Relaxed structures: Y2AgSn

One point defect at a time was put into Y2AgSn: Y vacancy; Sn vacancy. The perfect cell has 32 atoms. Its lattice was held, and the atoms relaxed.

Y2AgSn (P4/mmm), relaxed in r2SCAN+SOC:
{"group": "P4/mmm", "cell": {"a": 5.04, "c": 3.987}, "sites": [["Ag", "1a", 0, 0, 0], ["Sn", "1c", 0.5, 0.5, 0], ["Y", "2e", 0, 0.5, 0.5]]}

A neutral Y vacancy in Y2AgSn (P4/mmm), 32-atom cell, relaxed in r2SCAN:
{"group": "Immm", "cell": {"a": 10.093, "b": 10.093, "c": 15.913}, "sites": [["Ag", "8l", 0, 0.2469, 0.1325], ["Ag", "8l", 0, 0.25, 0.3801], ["Sn", "8m", 0.2455, 0.5, 0.3768], ["Sn", "8m", 0.2461, 0, 0.3733], ["Y", "2a", 0, 0, 0], ["Y", "2b", 0, 0.5, 0.5], ["Y", "2c", 0, 0, 0.5], ["Y", "4i", 0, 0, 0.2445], ["Y", "4j", 0, 0.5, 0.2455], ["Y", "8k", 0.25, 0.25, 0.25], ["Y", "8n", 0.2333, 0.2635, 0]]}

A neutral Y vacancy in Y2AgSn (P4/mmm), 32-atom cell, relaxed in PBEsol:
{"group": "Immm", "cell": {"a": 9.97, "b": 9.97, "c": 15.693}, "sites": [["Ag", "8l", 0, 0.2484, 0.1318], ["Ag", "8l", 0, 0.2505, 0.3801], ["Sn", "8m", 0.2464, 0.5, 0.3765], ["Sn", "8m", 0.2495, 0, 0.3744], ["Y", "2a", 0, 0, 0], ["Y", "2b", 0, 0.5, 0.5], ["Y", "2c", 0, 0, 0.5], ["Y", "4i", 0, 0, 0.2462], ["Y", "4j", 0, 0.5, 0.247], ["Y", "8k", 0.25, 0.25, 0.25], ["Y", "8n", 0.2348, 0.2608, 0]]}

A neutral Sn vacancy in Y2AgSn (P4/mmm), 32-atom cell, relaxed in r2SCAN:
{"group": "I4/mmm", "cell": {"a": 10.093, "c": 15.913}, "sites": [["Ag", "8f", 0.25, 0.25, 0.25], ["Ag", "8h", 0.249, 0.249, 0], ["Sn", "2a", 0, 0, 0], ["Sn", "4c", 0, 0.5, 0], ["Sn", "4d", 0, 0.5, 0.25], ["Sn", "4e", 0, 0, 0.2574], ["Y", "16n", 0, 0.2494, 0.126], ["Y", "16n", 0, 0.2517, 0.3777]]}

A neutral Sn vacancy in Y2AgSn (P4/mmm), 32-atom cell, relaxed in PBEsol:
{"group": "I4/mmm", "cell": {"a": 9.97, "c": 15.693}, "sites": [["Ag", "8f", 0.25, 0.25, 0.25], ["Ag", "8h", 0.2459, 0.2459, 0], ["Sn", "2a", 0, 0, 0], ["Sn", "4c", 0, 0.5, 0], ["Sn", "4d", 0, 0.5, 0.25], ["Sn", "4e", 0, 0, 0.2563], ["Y", "16n", 0, 0.2495, 0.1263], ["Y", "16n", 0, 0.2503, 0.378]]}

A neutral Sn vacancy in Y2AgSn (P4/mmm), 32-atom cell, relaxed in r2SCAN+SOC:
{"group": "I4/mmm", "cell": {"a": 10.079, "c": 15.948}, "sites": [["Ag", "8f", 0.25, 0.25, 0.25], ["Ag", "8h", 0.2494, 0.2494, 0], ["Sn", "2a", 0, 0, 0], ["Sn", "4c", 0, 0.5, 0], ["Sn", "4d", 0, 0.5, 0.25], ["Sn", "4e", 0, 0, 0.2574], ["Y", "16n", 0, 0.2495, 0.1262], ["Y", "16n", 0, 0.2517, 0.3777]]}
